Crystal record: Ca4Bi2AsPO12 (Cm)

This crystal was built from Ca2BiAsO6 (Cmc21) by replacing 50% of the As by P in an ordered pattern.

Method
r2SCAN: meta-GGA DFT (VASP), gave the structure
HSE06: hybrid DFT (VASP), at the r2SCAN geometry
PBEsol: plane-wave DFT (VASP), relaxed for itself

Computing times, on virtual CPUs of a shared Intel Xeon server
Method | k-points | One run
r2SCAN (VASP) | 3×3×4 | 6.6 min on 2 CPUs
PBEsol (VASP) | 3×3×4 | 5 min on 1 CPU
r2SCAN+D4 (VASP) | 3×3×4 | 12 min on 1 CPU
OFR2 (VASP) | 3×3×4 | 3.8 min on 2 CPUs
r2SCANh (VASP) | 2×2×2 | 4.2 min on 8 CPUs
HSE06 (VASP) | 2×2×2 | 5.5 min on 8 CPUs
HSE06+BSE (VASP) | 3×3×4 | 20 min on 16 CPUs
One run is the wall time to compute the 20-atom cell from scratch, at fixed geometry with those k-points, plus any analysis of its bands, orbitals and charges, which differs between methods. The time of a method with +BSE in its name includes its semilocal bands and screening, but not the run whose gap it borrows.

Spin-orbit coupling is left out of the properties listed below, though the crystal holds Bi. The formation energy's elemental references include orthorhombic P.

Structure
data_Ca4Bi2AsPO12
_symmetry_space_group_name_H-M 'Cm'
_symmetry_Int_Tables_number 8
_cell_length_a 11.864
_cell_length_b 8.839
_cell_length_c 5.523
_cell_angle_alpha 90
_cell_angle_beta 90.36
_cell_angle_gamma 90
loop_
_atom_site_label
_atom_site_fract_x
_atom_site_fract_y
_atom_site_fract_z
O1 0.937 0 0.1698
O2 0.05 0 0.6659
O3 0.8222 0 0.7717
O4 0.1816 0 0.2319
O5 0.002 0.3479 0.7475
O6 0.4982 0.1533 0.2501
O7 0.2575 0.3566 0.1448
O8 0.2439 0.1584 0.6516
Ca1 0.3938 0.3081 0.5001
Ca2 0.1091 0.2015 0.9967
P1 0.818 0 0.0497
As1 0.1811 0 0.5387
Bi1 0.5918 0 0.4901
Bi2 0.4093 0 0.9884

Stability
At 0 K, PBEsol finds no imaginary vibration at the zone centre.

Properties
Method | Band gap (eV) | Formation energy (eV/atom) | Volume per atom (Å³) | Mean static permittivity
r2SCAN | 3.87 | −2.540 | 14.48 | n/a
HSE06 | 4.63 | n/a | n/a | n/a
PBEsol | 3.36 | −2.403 | 14.28 | 12.4

In r2SCAN the gap is nearly direct; the valence edge is mainly O p. Excitons were added by the Bethe-Salpeter equation (HSE06+BSE, in VASP), on PBEsol bands moved rigidly to the gap of HSE06. In tests, such excitons' binding energies lay up to 35% above those of published calculations. The ions are held still. In a polar crystal their screening weakens the real binding, at times severalfold if it is well under 1 eV. The equation's k-mesh and limited bands can put its refractive index 5% off, or 10% near the absorption edge. HSE06's gap is often 1 to 3 eV too narrow in a wide-gap crystal, and about 1 eV in a thin film, which puts the excitons too low by as much, and an index up to 15% too high. In HSE06+BSE, the lowest direct exciton's binding energy is 0.93 eV and the mean refractive index at 589 nm is 2.05. The binding energy counts from the smallest direct gap, and that exciton is dark or weak.